Computed properties of LaLu3Zr4O14 (R-3m)

This crystal was modelled from La2Zr2O7 (Fd-3m) by replacing 75% of the La by Lu in an ordered pattern.

How was it computed?
Structure relaxed by PBEsol in a DFT program. Relaxed separately: the machine-learned potential SevenNet-l3i5.

Computing times, on virtual CPUs of a shared Intel Xeon (Granite Rapids) server
Method | k-points | One run
PBEsol | 3×3×3 | 70 s on 1 CPU
SevenNet-l3i5 | n/a | 1.9 s on 1 CPU
One run is the wall time to compute the 22-atom cell from scratch, at fixed geometry with those k-points, plus any analysis of its bands, orbitals and charges, which differs between methods.

A machine-learned potential finds that this structure, once disturbed, distorts and gains at least 37 meV per atom.

Where are the atoms?
data_LaLu3Zr4O14
_symmetry_space_group_name_H-M 'R-3m'
_symmetry_Int_Tables_number 166
_cell_length_a 7.397
_cell_length_b 7.397
_cell_length_c 18.067
_cell_angle_alpha 90
_cell_angle_beta 90
_cell_angle_gamma 120
loop_
_atom_site_label
_atom_site_fract_x
_atom_site_fract_y
_atom_site_fract_z
O1 0 0 0.3676
O2 0.2868 0.1434 0.0532
O3 0.1418 0.2836 0.199
Zr1 0 0.5 0.5
Zr2 0 0 0
Lu1 0 0.5 0
La1 0 0 0.5

La has 8 O at 2.39 to 2.52 Å; Lu has 8 O at 2.22 to 2.49 Å; Zr has 6 O at 2.07 to 2.08 Å.

What does the calculation predict?
Property | Method and value
Band gap (eV) | PBEsol gives 2.59
Formation energy (eV/atom) | PBEsol gives −3.487, SevenNet-l3i5 gives −3.408
Volume per atom (Å³) | PBEsol gives 12.97, SevenNet-l3i5 gives 13.46
Bulk modulus (GPa) | PBEsol gives 176, SevenNet-l3i5 gives 163
Harmonic-mean electron mass (m_e) | PBEsol gives 0.582
Shear modulus (GPa) | PBEsol gives 91, SevenNet-l3i5 gives 82

In PBEsol the gap is nearly direct; the valence edge is mainly O p.

What is known of its stability?
At 0 K, PBEsol finds it unstable, with imaginary vibration at the zone centre (down to 57i cm⁻¹).